Relaxed structures: TiCrC2

In TiCrC2, one C atom in 14 was replaced by B, N or P. All runs used one cell of 28 atoms, in which the atoms and the lattice relaxed.

N substituting for C in TiCrC2 (R-3m), 1 in 14, spin-polarized, relaxed in PBE (VASP) (doubtful):
{"group": "R3", "cell": {"a": 7.861, "c": 14.515}, "sites": [["C", "3a", 0, 0, 0.5309], ["C", "9b", 0.047, 0.8094, 0.706], ["C", "9b", 0.0473, 0.8099, 0.1971], ["C", "9b", 0.1436, 0.4304, 0.0396], ["C", "9b", 0.1438, 0.4285, 0.5329], ["Cr", "3a", 0, 0, 0.7859], ["Cr", "9b", 0.0429, 0.8057, 0.4523], ["Cr", "9b", 0.1316, 0.4131, 0.7869], ["N", "3a", 0, 0, 0.0382], ["Ti", "3a", 0, 0, 0.2821], ["Ti", "9b", 0.0463, 0.8105, 0.9534], ["Ti", "9b", 0.1438, 0.4289, 0.2862]]}

P substituting for C in TiCrC2 (R-3m), 1 in 14, spin-polarized, relaxed in PBE (VASP) (doubtful):
{"group": "R3", "cell": {"a": 7.966, "c": 14.614}, "sites": [["C", "3a", 0, 0, 0.5336], ["C", "9b", 0.0497, 0.8092, 0.194], ["C", "9b", 0.0504, 0.8122, 0.7067], ["C", "9b", 0.1431, 0.4348, 0.0371], ["C", "9b", 0.1516, 0.427, 0.5348], ["Cr", "3a", 0, 0, 0.7845], ["Cr", "9b", 0.0396, 0.8179, 0.4539], ["Cr", "9b", 0.0966, 0.385, 0.7856], ["P", "3a", 0, 0, 0.0624], ["Ti", "3a", 0, 0, 0.2813], ["Ti", "9b", 0.0491, 0.8019, 0.9485], ["Ti", "9b", 0.1457, 0.4304, 0.2855]]}
